Computed properties of Cs4GaVCl12 (R-3m)

The starting structure is that of Cs2TiCl6 (Fm-3m), with Ti replaced by equal parts of Ga and V in one ordered arrangement.

How was it computed?
The geometry is from PBEsol (VASP, 500 eV cutoff) under symmetry constraints. Values from the machine-learned potential SevenNet-0 follow a separate relaxation.

Computing times, on virtual CPUs of a shared server
Method | k-points | One run
PBEsol (VASP) | 4×4×4 | 4.4 min on 12 CPUs
TPSS (VASP) | 4×4×4 | 13 min on 16 CPUs
SevenNet-0 | n/a | under 1 s on 1 CPU
One run is the wall time to compute the 18-atom cell from scratch, at fixed geometry with those k-points, plus any analysis of its bands, orbitals and charges, which differs between methods.

Where are the atoms?
The crystal is trigonal (R-3m). Its primitive cell in fractional coordinates:
a, b, c = 12.3, 12.3, 12.3 Å; α, β, γ = 34.19°, 34.19°, 34.19°
Cl 0.6146 0.6146 0.151
Cl 0.151 0.6146 0.6146
Cl 0.3331 0.8898 0.8898
Cl 0.8898 0.8898 0.3331
Cl 0.8898 0.3331 0.8898
Cl 0.6146 0.151 0.6146
Cl 0.1102 0.1102 0.6669
Cl 0.6669 0.1102 0.1102
Cl 0.849 0.3854 0.3854
Cl 0.3854 0.3854 0.849
Cl 0.3854 0.849 0.3854
Cl 0.1102 0.6669 0.1102
V 0 0 0
Ga 0.5 0.5 0.5
Cs 0.1315 0.1315 0.1315
Cs 0.3808 0.3808 0.3808
Cs 0.6192 0.6192 0.6192
Cs 0.8685 0.8685 0.8685

V has 6 Cl at 2.26 Å; Ga has 6 Cl at 2.38 Å.

What is known of its stability?
At 0 K, SevenNet-0 finds no imaginary vibration at the zone centre.

What does the calculation predict?
Formation energy (eV/atom): PBEsol gives −1.563, SevenNet-0 gives −1.607
Volume per atom (Å³): PBEsol gives 29.12, SevenNet-0 gives 32.64
Bulk modulus (GPa): SevenNet-0 gives 8

It has no band gap in PBEsol.